Hexagonal Co2Ag2GaSb from first principles

Co2Ag2GaSb was built from Co2Au2InSb (P-6m2; itself made from Ni2Ge by substitution) by replacing In by Ga, then replacing Au by Ag.

We optimised the atoms and lattice with plane-wave PBEsol in VASP, keeping the symmetry. We then ran r2SCAN (VASP) and MS1 (VASP) on the result. For comparison we relaxed it with the machine-learned potential MACE-MPA-0.

Computing times, on virtual CPUs of a shared Intel Xeon server
Method | k-points | One run
PBEsol (VASP) | 10×10×6 | not given
r2SCAN (VASP) | 10×10×6 | not given
MS1 (VASP) | 10×10×6 | not given
MACE-MPA-0 | n/a | under 1 s on 1 CPU
PBEsol+DMFT (w2dynamics) | 14×14×10 | 13 min on 8 CPUs
One run is the wall time to compute the 6-atom cell from scratch, at fixed geometry with those k-points, plus any analysis of its bands, orbitals and charges, which differs between methods. DMFT's k-points and times are for primitive cells, which can have fewer atoms, and one run covers its bands and all the iterations of its loop.

A machine-learned potential finds that this structure, once disturbed, distorts and gains at least 21 meV per atom. The properties listed below are for a state with no moment on Co. MS1 is a meta-GGA “made simple”, with one fitted parameter. The density of states is a broadened average over interpolated bands, and can be 20% or more from the value at the Fermi level itself.

The crystal is hexagonal (P-6m2). Its primitive cell in fractional coordinates:
a, b, c = 4.318, 4.318, 5.461 Å; α, β, γ = 90°, 90°, 120°
Co 0.6667 0.3333 0
Co 0.3333 0.6667 0.5
Ga 0.3333 0.6667 0
Sb 0.6667 0.3333 0.5
Ag 0 0 0.7577
Ag 0 0 0.2423

At 0 K, MACE-MPA-0 finds a vibration that is very soft or unstable. In PBEsol it is unstable against its elements.

Formation energy (eV/atom): PBEsol gives 0.098, MACE-MPA-0 gives 0.130
Volume per atom (Å³): PBEsol gives 14.69, MACE-MPA-0 gives 15.55
Bulk modulus (GPa): MACE-MPA-0 gives 110
Density of states at E_F (states/eV per atom): PBEsol gives 0.82, r2SCAN gives 0.75, MS1 gives 0.66

It has no band gap in PBEsol, and the states at the Fermi level are mainly Co d. Dynamical mean-field theory (PBEsol+DMFT in w2dynamics; U = 7.3 eV and J = 0.88 eV on Co d; a static U of 2 eV on Sb p) describes the paramagnet at 600 K. Such results depend on U and J, and some true Mott insulators stay metals. The paramagnet is a Fermi liquid. It has a mass enhancement of 1.6 and no large unscreened d moment.